Relaxed structures: MoW5

Films of MoW5 with (010) faces were cut to different thicknesses. Each has the bulk's composition, and bare surfaces. Indices refer to the conventional cell of the ordered crystal (Cmmm). On the cubic axes of the simpler crystal in which Mo and W aren't told apart, (010) is of the type {110}. The in-plane lattice was held at the bulk's, and all atoms relaxed.

The (010) surface of MoW5 (Cmmm), 6.7 Å film, relaxed in PBE (VASP):
6
Lattice="4.4992 0 0 0 3.1813 0 0 0 17.4934" pbc="T T F"
W 0 0 6.559
W 2.25 1.591 6.582
Mo 2.25 0 8.747
W 0 1.591 8.747
W 0 0 10.934
W 2.25 1.591 10.911

The (010) surface of MoW5 (Cmmm), 13.5 Å film, relaxed in PBE (VASP):
12
Lattice="4.4992 0 0 0 3.1813 0 0 0 24.2366" pbc="T T F"
W 0 0 6.558
W 2.25 1.591 6.59
Mo 2.25 0 8.737
W 0 1.591 8.73
W 0 0 10.992
W 2.25 1.591 10.992
W 2.25 0 13.245
W 0 1.591 13.244
W 0 0 15.507
Mo 2.25 1.591 15.5
W 2.25 0 17.647
W 0 1.591 17.679

The (010) surface of MoW5 (Cmmm), 20.2 Å film, relaxed in PBE (VASP):
18
Lattice="4.4992 0 0 0 3.1813 0 0 0 30.9798" pbc="T T F"
W 0 0 6.548
W 2.25 1.591 6.57
Mo 2.25 0 8.73
W 0 1.591 8.723
W 0 0 10.986
W 2.25 1.591 10.985
W 2.25 0 13.239
W 0 1.591 13.239
W 0 0 15.49
Mo 2.25 1.591 15.49
W 2.25 0 17.74
W 0 1.591 17.741
W 0 0 19.993
W 2.25 1.591 19.994
Mo 2.25 0 22.25
W 0 1.591 22.257
W 0 0 24.432
W 2.25 1.591 24.41
